Relaxed structures: CrF2

In CrF2, every Cr atom was replaced by Fe, Zn or Pd. Each began in the structure of CrF2, and the atoms and the lattice relaxed within its symmetry.

PdF2 (P42/mnm), relaxed in PBE (VASP):
{"group": "P4_2/mnm", "cell": {"a": 4.925, "c": 3.493}, "sites": [["F", "4g", 0.1956, 0.1956, 0.5], ["Pd", "2a", 0, 0, 0]]}

PdF2 (P42/mnm), held on the lattice of CrF2, relaxed in PBE (VASP):
{"group": "P4_2/mnm", "cell": {"a": 4.666, "c": 3.542}, "sites": [["F", "4g", 0.1919, 0.1919, 0.5], ["Pd", "2a", 0, 0, 0]]}
